Relaxed structures: Ge7Sn

The amount of In in Ge7Sn was varied, by putting it in place of one Ge atom (site 5 of 7) in cells of 32 and 8 atoms. In each cell the atoms and the lattice relaxed.

In substituting for Ge (site 5 of 7) in Ge7Sn (P3m1), 3.57% In, relaxed in PBEsol (GPAW):
{"group": "P3m1", "cell": {"a": 8.211, "c": 13.508}, "sites": [["Ge", "1a", 0, 0, 0.1594], ["Ge", "1b", "1/3", "2/3", 0.6554], ["Ge", "1b", "1/3", "2/3", 0.8366], ["Ge", "1c", "2/3", "1/3", 0.41], ["Ge", "1c", "2/3", "1/3", 0.5931], ["Ge", "1c", "2/3", "1/3", 0.8967], ["Ge", "3d", 0.0016, 0.5008, 0.1696], ["Ge", "3d", 0.0036, 0.5018, 0.3532], ["Ge", "3d", 0.1675, 0.335, 0.8941], ["Ge", "3d", 0.1684, 0.3368, 0.5949], ["Ge", "3d", 0.1704, 0.3408, 0.4138], ["Ge", "3d", 0.3336, 0.1668, 0.6517], ["Ge", "3d", 0.334, 0.167, 0.8366], ["In", "1a", 0, 0, 0.3488], ["Sn", "1c", "2/3", "1/3", 0.0932], ["Sn", "3d", 0.1679, 0.3357, 0.0884]]}

In substituting for Ge (site 5 of 7) in Ge7Sn (P3m1), 14.3% In, relaxed in PBEsol (GPAW):
8
Lattice="2.0577 -3.564 0 -4.1153 0 0 0 0 -13.9319" pbc="T T T"
Ge 0 0 -12.444
Ge -2.058 -1.188 -11.66
Ge -2.058 -1.188 -9.162
Ge 0 0 -8.363
Ge 0 0 -5.932
In 0 -2.376 -4.816
Ge 0 -2.376 -2.198
Sn 0 0 -1.152
